Crystal record: Mg2TiGeO6 (R3)

This crystal was modelled from Mg2SnGeO6 (R3; itself made from MgGeO3 by substitution) by replacing Sn by Ti.

Structure relaxed by PBE in a DFT program. Also run on that structure: the hybrid B3LYP+D3(BJ). Relaxed separately: the machine-learned potential PET-OMat-S.

Computing times, on virtual CPUs of a shared Intel Xeon (Granite Rapids) server
Method | k-points | One run
PBE | 6×6×6 | 53 s on 1 CPU
B3LYP+D3(BJ) | 3×3×3 | 37 s on 1 CPU
PET-OMat-S | n/a | under 1 s on 1 CPU
One run is the wall time to compute the 10-atom cell from scratch, at fixed geometry with those k-points, plus any analysis of its bands, orbitals and charges, which differs between methods.

In PBE, the valence edge lies off the points of symmetry and was only roughly located, which at times puts the hole mass 10% or more off.

Band gap (eV): PBE gives 3.19, B3LYP+D3(BJ) gives 5.11
Formation energy (eV/atom): PBE gives −2.502
Volume per atom (Å³): PBE gives 10.31, PET-OMat-S gives 10.33
Bulk modulus (GPa): PET-OMat-S gives 161
Harmonic-mean electron mass (m_e): PBE gives 1.354
Harmonic-mean hole mass (m_e): PBE gives 1.65

In PBE the gap is indirect; the valence edge is mainly O p; the conduction edge is mainly Ti d.

At 0 K, PET-OMat-S finds no imaginary vibration in a supercell of 80 atoms.

data_Mg2TiGeO6
_symmetry_space_group_name_H-M 'R3'
_symmetry_Int_Tables_number 146
_cell_length_a 5.064
_cell_length_b 5.064
_cell_length_c 13.935
_cell_angle_alpha 90
_cell_angle_beta 90
_cell_angle_gamma 120
loop_
_atom_site_label
_atom_site_fract_x
_atom_site_fract_y
_atom_site_fract_z
O1 0.3464 0.0416 0.0871
O2 0.3077 0.2909 0.2442
Mg1 0 0 0.3589
Mg2 0 0 0.6448
Ge1 0 0 0.1487
Ti1 0 0 0.8538

Mg has 6 O at 2.05 to 2.20 Å; Ti has 6 O at 1.89 to 2.09 Å; Ge has 6 O at 1.87 to 2.02 Å.